MoAl5 (R32)

MoAl5 was built from WAl5 (R32) by replacing W by Mo.

The geometry is from r2SCAN (our DFT code, 500 eV cutoff) under symmetry constraints. Values from the hybrid HSE06 (our DFT code) follow a separate relaxation.

Computing times, on virtual CPUs of a shared AMD EPYC server
Method | k-points | One run
r2SCAN (our DFT code) | 10×10×10 | 28 s on 1 CPU
r2SCAN+D3(BJ) (our DFT code) | 10×10×10 | 27 s on 1 CPU
r2SCAN-L (VASP) | 10×10×10 | not given
HSE06 (our DFT code) | 8×8×8 | 46 s on 4 CPUs
PBEsol+DMFT (w2dynamics) | 10×10×10 | not given
One run is the wall time to compute the 6-atom cell from scratch, at fixed geometry with those k-points, plus any analysis of its bands, orbitals and charges, which differs between methods. DMFT's k-points and times are for primitive cells, which can have fewer atoms, and one run covers its bands and all the iterations of its loop.

The plasma energy is the unscreened one, from the bands' slopes on the Fermi surface, which was sampled on a fine grid of its own, and not on the k-mesh. It is not the plasmon's energy, which is shifted by transitions between bands. Among metals that have been measured, Drude fits to optical data mostly come within 10% of such values for simple and noble metals. They are up to about 40% lower for transition metals and their compounds, and lower still for strongly correlated ones. The mean over directions is a root mean square. The resistivity is only the part that phonons cause in a perfect, ordered crystal, by the Boltzmann equation with harmonic phonons and no thermal expansion. In tests, half of 74 compounds measured 1.1 to 2 times r2SCAN's value, or 1.2 to 2.1 times PBEsol's, in part from their defects. A quarter measured more, carbides often several times as much, and a few about a third less than was computed. The mean over directions is the inverse of the mean conductivity, and is near a polycrystal's value. HSE06 tends to make a metal's bands too wide and its moments too large, so a GGA is often nearer to measurement.

{"space_group": "R32 (No. 155, hexagonal axes)", "abc_angstrom": [4.898, 4.898, 13.114], "angles": [90, 90, 120], "sites": [["Al", "6c", 0, 0, 0.3378], ["Al", "9e", 0, 0.6567, 0.5], ["Mo", "3a", 0, 0, 0]]}

Method | Formation energy (eV/atom) | Volume per atom (Å³) | Resistivity from phonons at 300 K (mean over directions), in μΩ cm | Drude plasma energy (mean over directions), in eV
r2SCAN | −0.264 | 15.14 | 19.2 | 4.18
HSE06 | −0.269 | 15.18 | n/a | n/a

It has no band gap in r2SCAN, and the states at the Fermi level are mainly Al p and Mo d. It has none in HSE06 either. The force field EAM disagrees on the volume per atom, giving 17.18 Å³. Dynamical mean-field theory (PBEsol+DMFT in w2dynamics; U = 3.2 eV and J = 0.53 eV on Mo d) describes the paramagnet at 600 K. Such results depend on U and J. The paramagnet is a Fermi liquid. It has a mass enhancement of 1.0 and no large unscreened d moment.

At 0 K, r2SCAN finds no imaginary vibration in a supercell of 162 atoms.